Relaxed structures: ZnAl2SiO6

Hydrostatic pressure was applied to ZnAl2SiO6. The atoms and the lattice relaxed at each pressure.

ZnAl2SiO6 (P-3m1), at 1.5 GPa, relaxed in PBE+D3(BJ) (VASP):
{"group": "P-3m1", "cell": {"a": 2.906, "c": 13.778}, "sites": [["Al", "2d", "1/3", "2/3", 0.289], ["O", "2c", 0, 0, 0.2433], ["O", "2d", "1/3", "2/3", 0.0616], ["O", "2d", "1/3", "2/3", 0.4122], ["Si", "1a", 0, 0, 0], ["Zn", "1b", 0, 0, 0.5]]}

ZnAl2SiO6 (P-3m1), at 3 GPa, relaxed in PBE+D3(BJ) (VASP):
{"group": "P-3m1", "cell": {"a": 2.9, "c": 13.603}, "sites": [["Al", "2d", "1/3", "2/3", 0.2867], ["O", "2c", 0, 0, 0.2404], ["O", "2d", "1/3", "2/3", 0.0623], ["O", "2d", "1/3", "2/3", 0.4113], ["Si", "1a", 0, 0, 0], ["Zn", "1b", 0, 0, 0.5]]}

ZnAl2SiO6 (P-3m1), at 4.5 GPa, relaxed in PBE+D3(BJ) (VASP):
{"group": "P-3m1", "cell": {"a": 2.894, "c": 13.465}, "sites": [["Al", "2d", "1/3", "2/3", 0.2849], ["O", "2c", 0, 0, 0.2383], ["O", "2d", "1/3", "2/3", 0.0628], ["O", "2d", "1/3", "2/3", 0.4106], ["Si", "1a", 0, 0, 0], ["Zn", "1b", 0, 0, 0.5]]}
